Relaxed structures: WMoS3Se

The amount of P in WMoS3Se was varied, by putting it in place of one S atom (site 3 of 3) in cells of 54, 24 and 12 atoms. In each cell the atoms and the lattice relaxed.

P substituting for S (site 3 of 3) in WMoS3Se (P3m1), 3.7% P, spin-polarized, relaxed in PBE+D3(BJ) (GPAW):
{"group": "R3m", "cell": {"a": 9.557, "c": 36.466}, "sites": [["Mo", "3a", 0, 0, 0.1915], ["Mo", "3a", 0, 0, 0.525], ["Mo", "3a", 0, 0, 0.8581], ["Mo", "18c", 0.0003, 0.3335, 0.1914], ["P", "3a", 0, 0, 0.4065], ["S", "3a", 0, 0, 0.0715], ["S", "3a", 0, 0, 0.3195], ["S", "3a", 0, 0, 0.6529], ["S", "3a", 0, 0, 0.7386], ["S", "3a", 0, 0, 0.9862], ["S", "9b", 0.221, 0.1105, 0.4826], ["S", "9b", 0.2222, 0.4443, 0.4827], ["S", "9b", 0.2222, 0.1111, 0.1494], ["S", "18c", 0.0002, 0.3335, 0.0717], ["S", "18c", 0.001, 0.3339, 0.3196], ["Se", "9b", 0.2221, 0.4442, 0.2387], ["Se", "9b", 0.2222, 0.4443, 0.5719], ["Se", "9b", 0.2222, 0.4444, 0.9053], ["W", "9b", 0.2214, 0.1107, 0.3625], ["W", "9b", 0.2216, 0.1108, 0.6958], ["W", "9b", 0.222, 0.4441, 0.6956]]}

P substituting for S (site 3 of 3) in WMoS3Se (P3m1), 8.33% P, relaxed in PBE+D3(BJ) (GPAW):
{"group": "P3m1", "cell": {"a": 6.382, "c": 12.064}, "sites": [["Mo", "1a", 0, 0, 0.2411], ["Mo", "3d", 0.0003, 0.5001, 0.2399], ["P", "1a", 0, 0, 0.886], ["S", "1a", 0, 0, 0.6251], ["S", "1c", "2/3", "1/3", 0.1135], ["S", "3d", 0.0008, 0.5004, 0.8829], ["S", "3d", 0.1654, 0.3308, 0.1133], ["S", "3d", 0.5012, 0.0025, 0.6254], ["Se", "1c", "2/3", "1/3", 0.3823], ["Se", "3d", 0.167, 0.3341, 0.3829], ["W", "1c", "2/3", "1/3", 0.755], ["W", "3d", 0.1662, 0.3324, 0.7546]]}

P substituting for S (site 3 of 3) in WMoS3Se (P3m1), 16.7% P, spin-polarized, relaxed in PBE+D3(BJ) (GPAW):
12
Lattice="3.1888 0 0 -1.5944 2.7616 0 0 0 24.2294" pbc="T T T"
S 0 0 1.432
Mo 1.594 0.921 2.967
Se 0 0 4.687
S 1.594 0.921 7.585
W 0 0 9.173
P 1.594 0.921 10.742
S 0 0 13.44
Mo 1.594 0.921 14.981
Se 0 0 16.699
S 1.594 0.921 19.661
W 0 0 21.223
S 1.594 0.921 22.786
